Relaxed structures: Pb5Sn3Te8

In Pb5Sn3Te8, one Pb atom in 10 (site 3 of 3) was replaced by Na or Ge. All runs used one cell of 32 atoms, in which the atoms and the lattice relaxed.

Pb5Sn3Te8 (Cmmm), relaxed in r2SCAN (our DFT code):
{"group": "Cmmm", "cell": {"a": 12.954, "b": 12.954, "c": 6.477}, "sites": [["Pb", "2d", 0, 0, 0.5], ["Pb", "4f", 0.25, 0.25, 0.5], ["Pb", "4i", 0, 0.2503, 0], ["Sn", "2c", 0, 0.5, 0.5], ["Sn", "4g", 0.2493, 0.5, 0], ["Te", "2a", 0, 0, 0], ["Te", "2b", 0, 0.5, 0], ["Te", "4e", 0.25, 0.25, 0], ["Te", "4h", 0.247, 0.5, 0.5], ["Te", "4j", 0, 0.253, 0.5]]}

Pb5Sn3Te8 (Cmmm), relaxed in PBEsol (our DFT code):
{"group": "Cmmm", "cell": {"a": 12.777, "b": 12.777, "c": 6.388}, "sites": [["Pb", "2d", 0, 0, 0.5], ["Pb", "4f", 0.25, 0.25, 0.5], ["Pb", "4i", 0, 0.2502, 0], ["Sn", "2c", 0, 0.5, 0.5], ["Sn", "4g", 0.2495, 0.5, 0], ["Te", "2a", 0, 0, 0], ["Te", "2b", 0, 0.5, 0], ["Te", "4e", 0.25, 0.25, 0], ["Te", "4h", 0.247, 0.5, 0.5], ["Te", "4j", 0, 0.253, 0.5]]}

Pb5Sn3Te8 (Cmmm), relaxed in LDA (VASP):
{"group": "Cmmm", "cell": {"a": 12.688, "b": 12.688, "c": 6.344}, "sites": [["Pb", "2d", 0, 0, 0.5], ["Pb", "4f", 0.25, 0.25, 0.5], ["Pb", "4g", 0.2498, 0.5, 0], ["Sn", "2c", 0, 0.5, 0.5], ["Sn", "4i", 0, 0.2504, 0], ["Te", "2a", 0, 0, 0], ["Te", "2b", 0, 0.5, 0], ["Te", "4e", 0.25, 0.25, 0], ["Te", "4h", 0.247, 0.5, 0.5], ["Te", "4j", 0, 0.2529, 0.5]]}

Pb5Sn3Te8 (Cmmm), relaxed in N12 (VASP):
{"group": "Cmmm", "cell": {"a": 12.853, "b": 12.853, "c": 6.427}, "sites": [["Pb", "2d", 0, 0, 0.5], ["Pb", "4f", 0.25, 0.25, 0.5], ["Pb", "4i", 0, 0.2503, 0], ["Sn", "2c", 0, 0.5, 0.5], ["Sn", "4g", 0.2493, 0.5, 0], ["Te", "2a", 0, 0, 0], ["Te", "2b", 0, 0.5, 0], ["Te", "4e", 0.25, 0.25, 0], ["Te", "4h", 0.2468, 0.5, 0.5], ["Te", "4j", 0, 0.2533, 0.5]]}

Pb5Sn3Te8 (Cmmm), relaxed in r2SCAN+rVV10 (our DFT code):
{"group": "Cmmm", "cell": {"a": 12.867, "b": 12.867, "c": 6.433}, "sites": [["Pb", "2d", 0, 0, 0.5], ["Pb", "4f", 0.25, 0.25, 0.5], ["Pb", "4i", 0, 0.2502, 0], ["Sn", "2c", 0, 0.5, 0.5], ["Sn", "4g", 0.2494, 0.5, 0], ["Te", "2a", 0, 0, 0], ["Te", "2b", 0, 0.5, 0], ["Te", "4e", 0.25, 0.25, 0], ["Te", "4h", 0.2471, 0.5, 0.5], ["Te", "4j", 0, 0.253, 0.5]]}

Pb5Sn3Te8 (Cmmm), relaxed in HSE06 (VASP):
{"group": "Cmmm", "cell": {"a": 12.887, "b": 12.889, "c": 6.444}, "sites": [["Pb", "2d", 0, 0, 0.5], ["Pb", "4f", 0.25, 0.25, 0.5], ["Pb", "4i", 0, 0.2503, 0], ["Sn", "2c", 0, 0.5, 0.5], ["Sn", "4g", 0.2494, 0.5, 0], ["Te", "2a", 0, 0, 0], ["Te", "2b", 0, 0.5, 0], ["Te", "4e", 0.25, 0.25, 0], ["Te", "4h", 0.247, 0.5, 0.5], ["Te", "4j", 0, 0.253, 0.5]]}

Pb5Sn3Te8 (Cmmm), relaxed in revM06 (VASP):
{"group": "Cmmm", "cell": {"a": 12.944, "b": 12.946, "c": 6.472}, "sites": [["Pb", "2d", 0, 0, 0.5], ["Pb", "4f", 0.25, 0.25, 0.5], ["Pb", "4i", 0, 0.2503, 0], ["Sn", "2c", 0, 0.5, 0.5], ["Sn", "4g", 0.2493, 0.5, 0], ["Te", "2a", 0, 0, 0], ["Te", "2b", 0, 0.5, 0], ["Te", "4e", 0.25, 0.25, 0], ["Te", "4h", 0.2471, 0.5, 0.5], ["Te", "4j", 0, 0.2529, 0.5]]}

Na substituting for Pb (site 3 of 3) in Pb5Sn3Te8 (Cmmm), 1 in 10, relaxed in r2SCAN (our DFT code) (doubtful: the cells may differ in a second way, such as a distortion that only some of them made, so their differences needn't come from the stated change):
32
Lattice="6.4499 -6.5003 6.4459 6.4499 6.5003 6.4459 -6.4499 6.5003 6.4459" pbc="T T T"
Pb 3.216 -3.217 3.242
Pb 0 0.069 3.244
Te 0 3.219 3.223
Pb 6.45 -3.244 6.446
Te 6.45 -0.043 6.446
Sn 3.193 0.13 6.446
Te 3.224 3.124 6.446
Pb 0 3.247 6.446
Pb 6.45 3.253 6.446
Te 6.45 6.45 6.446
Te 0 6.468 6.446
Pb 3.216 -3.217 9.649
Pb 0 0.069 9.648
Te 3.272 -0.037 9.669
Te 9.628 -0.037 9.669
Sn 6.45 0.117 9.683
Te 6.45 3.128 9.683
Te 0 3.219 9.668
Pb 3.234 3.283 9.688
Te -3.178 6.463 9.669
Te 3.178 6.463 9.669
Sn 0 6.618 9.655
Te 0 9.629 9.655
Sn 3.241 0.17 12.892
Sn 9.658 0.17 12.892
Te 3.239 3.139 12.892
Te 9.661 3.139 12.892
Na 6.45 3.24 12.892
Te 6.45 6.453 12.892
Sn 3.257 6.631 12.892
Te 3.226 9.625 12.892
Pb 3.234 3.283 16.095

Na substituting for Pb (site 3 of 3) in Pb5Sn3Te8 (Cmmm), 1 in 10, relaxed in PBEsol (our DFT code):
32
Lattice="6.3665 -6.3625 6.3677 6.3665 6.3625 6.3677 -6.3665 6.3625 6.3677" pbc="T T T"
Te 0 0.001 0
Pb 6.367 -3.179 6.368
Sn 3.168 -0.016 6.368
Te 6.367 -0.002 6.368
Pb 0 3.188 6.368
Te 3.182 3.178 6.368
Pb 6.367 3.18 6.368
Sn 0 6.385 9.533
Te 0 9.49 9.542
Te 6.367 -3.138 9.551
Te 3.227 -0.003 9.552
Sn 6.367 0.022 9.57
Te 9.507 -0.003 9.552
Te 6.367 3.127 9.561
Te 0 3.224 9.552
Pb 3.199 3.179 9.567
Pb 9.534 3.179 9.567
Pb 6.367 6.347 9.567
Te -3.14 6.36 9.551
Te 3.14 6.36 9.551
Sn 3.208 0.025 12.735
Te 6.367 0.018 12.735
Sn 9.525 0.025 12.735
Te 3.195 3.177 12.735
Na 6.367 3.189 12.735
Te 9.538 3.177 12.735
Sn 3.199 6.347 12.735
Te 6.367 6.354 12.735
Te 3.184 9.541 12.735
Pb 3.199 3.179 15.904
Pb 9.534 3.179 15.904
Pb 6.367 6.347 15.904

Na substituting for Pb (site 3 of 3) in Pb5Sn3Te8 (Cmmm), 1 in 10, relaxed in N12 (VASP) (doubtful: the cells may differ in a second way, such as a distortion that only some of them made, so their differences needn't come from the stated change):
32
Lattice="6.404 -6.474 6.398 6.404 6.474 6.398 -6.404 6.474 6.398" pbc="T T T"
Pb 3.194 -3.184 3.218
Pb 0 0.099 3.22
Te 0 3.186 3.199
Pb 6.404 -3.232 6.398
Te 6.404 -0.054 6.398
Sn 3.167 0.143 6.398
Te 3.2 3.093 6.398
Pb 0 3.227 6.398
Pb 6.404 3.236 6.398
Te 0 6.424 6.398
Te 6.404 6.41 6.398
Pb 3.194 -3.184 9.578
Te 3.251 -0.041 9.597
Te 9.557 -0.041 9.597
Pb 0 0.099 9.576
Sn 6.404 0.14 9.609
Te 6.404 3.094 9.608
Te 0 3.186 9.597
Pb 3.21 3.29 9.616
Te -3.153 6.433 9.597
Te 3.153 6.433 9.597
Sn 0 6.614 9.585
Te 0 9.568 9.586
Sn 3.215 0.18 12.796
Sn 9.593 0.18 12.796
Te 3.213 3.112 12.796
Te 9.595 3.112 12.796
Na 6.404 3.22 12.796
Te 6.404 6.419 12.796
Sn 3.237 6.617 12.796
Te 3.204 9.567 12.796
Pb 3.21 3.29 15.976

Na substituting for Pb (site 3 of 3) in Pb5Sn3Te8 (Cmmm), 1 in 10, relaxed in r2SCAN+rVV10 (our DFT code) (doubtful: the cells may differ in a second way, such as a distortion that only some of them made, so their differences needn't come from the stated change):
32
Lattice="6.4104 -6.4393 6.4069 6.4104 6.4393 6.4069 -6.4104 6.4393 6.4069" pbc="T T T"
Pb 3.194 -3.201 3.221
Pb 0 0.04 3.223
Te 0 3.204 3.204
Pb 6.41 -3.224 6.407
Te 6.41 -0.036 6.407
Sn 3.175 0.117 6.407
Te 3.204 3.129 6.407
Pb 0 3.212 6.407
Pb 6.41 3.214 6.407
Te 0 6.421 6.407
Te 6.41 6.4 6.407
Pb 3.194 -3.201 9.593
Pb 0 0.04 9.591
Te 3.251 -0.028 9.611
Te 9.57 -0.028 9.61
Sn 6.41 0.087 9.626
Te 6.41 3.115 9.63
Te 0 3.204 9.61
Pb 3.216 3.238 9.628
Te -3.16 6.411 9.61
Te 3.16 6.411 9.61
Sn 0 6.527 9.595
Te 0 9.554 9.59
Sn 3.222 0.16 12.814
Sn 9.598 0.16 12.814
Te 3.226 3.137 12.814
Te 9.595 3.137 12.814
Na 6.41 3.205 12.814
Te 6.41 6.384 12.814
Sn 3.235 6.556 12.814
Te 3.207 9.568 12.814
Pb 3.216 3.238 16

Na substituting for Pb (site 3 of 3) in Pb5Sn3Te8 (Cmmm), 1 in 10, relaxed in HSE06 (VASP) (doubtful: the cells may differ in a second way, such as a distortion that only some of them made, so their differences needn't come from the stated change):
32
Lattice="6.41 -6.4642 6.416 6.41 6.4642 6.416 -6.41 6.4642 6.416" pbc="T T T"
Pb 3.195 -3.22 3.233
Pb 0 0.056 3.223
Te 0 3.206 3.212
Pb 6.41 -3.236 6.416
Te 6.41 -0.038 6.416
Sn 3.179 0.134 6.416
Te 3.204 3.113 6.416
Pb 0 3.233 6.416
Pb 6.41 3.23 6.416
Te 0 6.43 6.416
Te 6.41 6.42 6.416
Pb 3.195 -3.22 9.599
Te 3.246 -0.031 9.619
Te 9.574 -0.031 9.619
Pb 0 0.056 9.61
Sn 6.41 0.097 9.643
Te 6.41 3.124 9.628
Te 0 3.206 9.62
Pb 3.215 3.245 9.649
Te -3.164 6.433 9.629
Te 3.164 6.433 9.629
Sn 0 6.561 9.605
Te 0 9.589 9.62
Sn 3.221 0.168 12.832
Sn 9.599 0.168 12.832
Te 3.213 3.147 12.832
Te 9.607 3.147 12.832
Na 6.41 3.228 12.832
Te 6.41 6.428 12.832
Sn 3.231 6.598 12.832
Te 3.206 9.577 12.832
Pb 3.215 3.245 16.015

Ge substituting for Pb (site 3 of 3) in Pb5Sn3Te8 (Cmmm), 1 in 10, relaxed in r2SCAN (our DFT code) (doubtful: the cells may differ in a second way, such as a distortion that only some of them made, so their differences needn't come from the stated change):
32
Lattice="6.4446 -6.4951 6.4455 6.4446 6.4951 6.4455 -6.4446 6.4951 6.4455" pbc="T T T"
Te 6.445 -6.443 6.445
Pb 6.445 -3.307 6.445
Sn 3.196 -0.137 6.445
Te 0 0.046 6.445
Te 6.445 0.042 6.445
Pb 0 3.139 6.445
Pb 6.445 3.17 6.445
Te -3.223 3.383 6.445
Te 3.223 3.383 6.445
Sn -3.229 6.407 6.445
Sn 3.229 6.407 6.445
Te 6.445 -3.119 9.667
Te 3.259 0.045 9.668
Sn 6.445 -0.05 9.654
Te 9.631 0.045 9.668
Pb 3.237 3.207 9.675
Pb 9.652 3.207 9.675
Te 0 3.376 9.67
Sn 0 6.445 9.683
Pb 6.445 6.413 9.686
Te -3.186 6.54 9.669
Te 3.186 6.54 9.669
Pb -3.208 9.702 9.662
Pb 3.208 9.702 9.662
Te 6.445 3.275 9.789
Te 6.445 0.228 12.891
Ge 6.445 3.03 12.891
Te 3.343 3.353 12.891
Te 9.546 3.353 12.891
Sn 3.248 6.358 12.891
Te 6.445 3.275 15.993
Pb 6.445 6.413 16.095

Ge substituting for Pb (site 3 of 3) in Pb5Sn3Te8 (Cmmm), 1 in 10, relaxed in PBEsol (our DFT code):
32
Lattice="6.3565 -6.3567 6.3576 6.3565 6.3567 6.3576 -6.3565 6.3567 6.3576" pbc="T T T"
Te 0 -0.001 0
Pb 0 0.007 3.187
Pb 6.356 -3.178 6.358
Sn 3.17 -0.019 6.358
Te 6.356 0 6.358
Te -3.178 3.18 6.358
Pb 0 3.159 6.358
Te 3.178 3.18 6.358
Pb 6.356 3.171 6.358
Te 6.356 -3.139 9.537
Pb 0 0.007 9.528
Te 3.216 0.001 9.537
Sn 6.356 0.027 9.546
Te 9.497 0.001 9.537
Te 0 3.218 9.536
Pb 3.185 3.182 9.544
Pb 9.528 3.182 9.544
Te -3.14 6.358 9.536
Sn 0 6.384 9.527
Te 3.14 6.358 9.536
Te 6.356 3.142 9.668
Sn 3.193 0.005 12.715
Sn 9.52 0.005 12.715
Te 6.356 0.122 12.715
Ge 6.356 3.146 12.715
Te 3.307 3.178 12.715
Te 9.406 3.178 12.715
Te 6.356 6.225 12.715
Sn 3.186 6.338 12.715
Te 6.357 3.142 15.763
Pb 3.185 3.182 15.887
Pb 9.528 3.182 15.887

Ge substituting for Pb (site 3 of 3) in Pb5Sn3Te8 (Cmmm), 1 in 10, relaxed in LDA (VASP):
32
Lattice="6.3138 -6.3136 6.3141 6.3138 6.3136 6.3141 -6.3138 6.3136 6.3141" pbc="T T T"
Te 0 -0.001 0
Pb 0 -0.001 3.166
Pb 6.314 -3.16 6.314
Sn 3.149 -0.011 6.314
Te 6.314 -0.001 6.314
Pb 0 3.135 6.314
Pb 6.314 3.148 6.314
Te -3.156 3.157 6.314
Te 3.156 3.157 6.314
Te 6.314 -3.113 9.472
Pb 0 -0.001 9.463
Te 3.194 0.003 9.471
Sn 6.314 0.018 9.479
Te 9.433 0.003 9.471
Te 0 3.201 9.47
Pb 3.164 3.159 9.477
Pb 9.464 3.159 9.477
Te -3.12 6.316 9.471
Sn 0 6.331 9.463
Te 3.12 6.316 9.471
Te 6.314 3.126 9.597
Sn 3.171 0.012 12.628
Sn 9.456 0.012 12.628
Te 6.314 0.117 12.628
Ge 6.314 3.121 12.628
Te 3.28 3.156 12.628
Te 9.347 3.156 12.628
Te 6.314 6.185 12.628
Sn 3.165 6.303 12.628
Te 6.314 3.126 15.66
Pb 3.164 3.159 15.779
Pb 9.464 3.159 15.779

Ge substituting for Pb (site 3 of 3) in Pb5Sn3Te8 (Cmmm), 1 in 10, relaxed in N12 (VASP) (doubtful: the cells may differ in a second way, such as a distortion that only some of them made, so their differences needn't come from the stated change):
32
Lattice="6.3932 -6.4635 6.3931 6.3932 6.4635 6.3931 -6.3932 6.4635 6.3931" pbc="T T T"
Te 6.393 -6.4 6.393
Pb 6.393 -3.305 6.393
Sn 3.173 -0.142 6.393
Te 0 0.048 6.393
Te 6.393 0.05 6.393
Pb 0 3.109 6.393
Pb 6.393 3.139 6.393
Te -3.198 3.386 6.393
Te 3.198 3.386 6.393
Sn -3.201 6.371 6.393
Sn 3.201 6.371 6.393
Te 6.393 -3.082 9.588
Sn 6.393 -0.061 9.577
Te 3.236 0.055 9.589
Te 9.551 0.055 9.589
Pb 3.21 3.173 9.596
Pb 9.577 3.173 9.596
Te 0 3.381 9.591
Sn 0 6.402 9.603
Pb 6.393 6.36 9.607
Te -3.158 6.519 9.591
Te 3.158 6.519 9.591
Pb -3.183 9.637 9.583
Pb 3.183 9.637 9.583
Te 6.393 3.268 9.723
Te 6.393 0.244 12.786
Ge 6.393 3.015 12.786
Te 3.33 3.347 12.786
Te 9.456 3.347 12.786
Sn 3.221 6.321 12.786
Te 6.393 3.268 15.849
Pb 6.393 6.36 15.966

Ge substituting for Pb (site 3 of 3) in Pb5Sn3Te8 (Cmmm), 1 in 10, relaxed in r2SCAN+rVV10 (our DFT code) (doubtful: the cells may differ in a second way, such as a distortion that only some of them made, so their differences needn't come from the stated change):
32
Lattice="6.4036 -6.431 6.4046 6.4036 6.431 6.4046 -6.4036 6.431 6.4046" pbc="T T T"
Te 6.404 -6.397 6.405
Pb 6.404 -3.262 6.405
Sn 3.178 -0.118 6.405
Te 0 0.011 6.405
Te 6.404 0.029 6.405
Pb 0 3.108 6.405
Pb 6.404 3.156 6.405
Te -3.202 3.32 6.405
Te 3.202 3.32 6.405
Sn -3.204 6.35 6.405
Sn 3.204 6.35 6.405
Te 6.404 -3.113 9.606
Te 3.238 0.036 9.606
Sn 6.404 -0.016 9.597
Te 9.569 0.036 9.606
Pb 3.213 3.196 9.614
Pb 9.594 3.196 9.614
Te 0 3.318 9.608
Sn 0 6.415 9.617
Pb 6.404 6.388 9.622
Te -3.165 6.467 9.607
Te 3.165 6.467 9.607
Pb -3.19 9.627 9.6
Pb 3.19 9.627 9.6
Te 6.404 3.226 9.728
Te 6.404 0.202 12.809
Ge 6.404 3.016 12.809
Te 3.322 3.292 12.809
Te 9.485 3.292 12.809
Sn 3.225 6.313 12.809
Te 6.404 3.226 15.89
Pb 6.404 6.388 15.996

Ge substituting for Pb (site 3 of 3) in Pb5Sn3Te8 (Cmmm), 1 in 10, relaxed in HSE06 (VASP) (doubtful: the cells may differ in a second way, such as a distortion that only some of them made, so their differences needn't come from the stated change):
32
Lattice="6.4118 -6.4476 6.4113 6.4118 6.4476 6.4113 -6.4118 6.4476 6.4113" pbc="T T T"
Te 6.412 -6.406 6.411
Pb 6.412 -3.292 6.411
Sn 3.184 -0.131 6.411
Te 0 0.012 6.411
Te 6.412 0.037 6.411
Pb 0 3.099 6.411
Pb 6.412 3.141 6.411
Te -3.206 3.338 6.411
Te 3.206 3.338 6.411
Sn -3.209 6.355 6.411
Sn 3.209 6.355 6.411
Te 6.412 -3.106 9.616
Te 3.242 0.048 9.615
Sn 6.412 -0.024 9.604
Te 9.582 0.048 9.615
Pb 3.218 3.205 9.624
Pb 9.605 3.205 9.624
Te 0 3.342 9.618
Sn 0 6.424 9.63
Pb 6.412 6.392 9.633
Te -3.17 6.496 9.618
Te 3.17 6.496 9.618
Pb -3.194 9.652 9.609
Pb 3.194 9.652 9.609
Te 6.412 3.243 9.741
Te 6.412 0.215 12.823
Ge 6.412 3.016 12.823
Te 3.329 3.305 12.823
Te 9.494 3.305 12.823
Sn 3.228 6.316 12.823
Te 6.412 3.243 15.904
Pb 6.412 6.392 16.012

Ge substituting for Pb (site 3 of 3) in Pb5Sn3Te8 (Cmmm), 1 in 10, relaxed in revM06 (VASP) (doubtful: the cells may differ in a second way, such as a distortion that only some of them made, so their differences needn't come from the stated change):
32
Lattice="6.4437 -6.4881 6.4439 6.4437 6.4881 6.4439 -6.4437 6.4881 6.4439" pbc="T T T"
Pb 3.206 -3.204 3.23
Te 6.444 -6.466 6.444
Pb 6.444 -3.339 6.444
Sn 3.192 -0.164 6.444
Te 0 0.023 6.444
Te 6.444 0.016 6.444
Pb 0 3.105 6.444
Pb 6.444 3.131 6.444
Te -3.224 3.37 6.444
Te 3.224 3.37 6.444
Sn -3.235 6.368 6.444
Sn 3.235 6.368 6.444
Sn 6.444 -0.042 9.642
Pb 3.206 -3.204 9.657
Te 6.444 -3.122 9.663
Te 3.257 0.059 9.665
Te 9.63 0.059 9.665
Pb 3.238 3.284 9.674
Te 0 3.366 9.669
Sn 0 6.446 9.69
Pb 6.444 6.421 9.685
Te -3.187 6.547 9.667
Te 3.187 6.547 9.667
Te 6.444 3.269 9.788
Te 6.444 0.213 12.888
Ge 6.444 2.981 12.888
Te 3.343 3.334 12.888
Te 9.544 3.334 12.888
Sn 3.251 6.324 12.888
Te 6.444 3.269 15.988
Pb 3.238 3.284 16.101
Pb 6.444 6.421 16.09
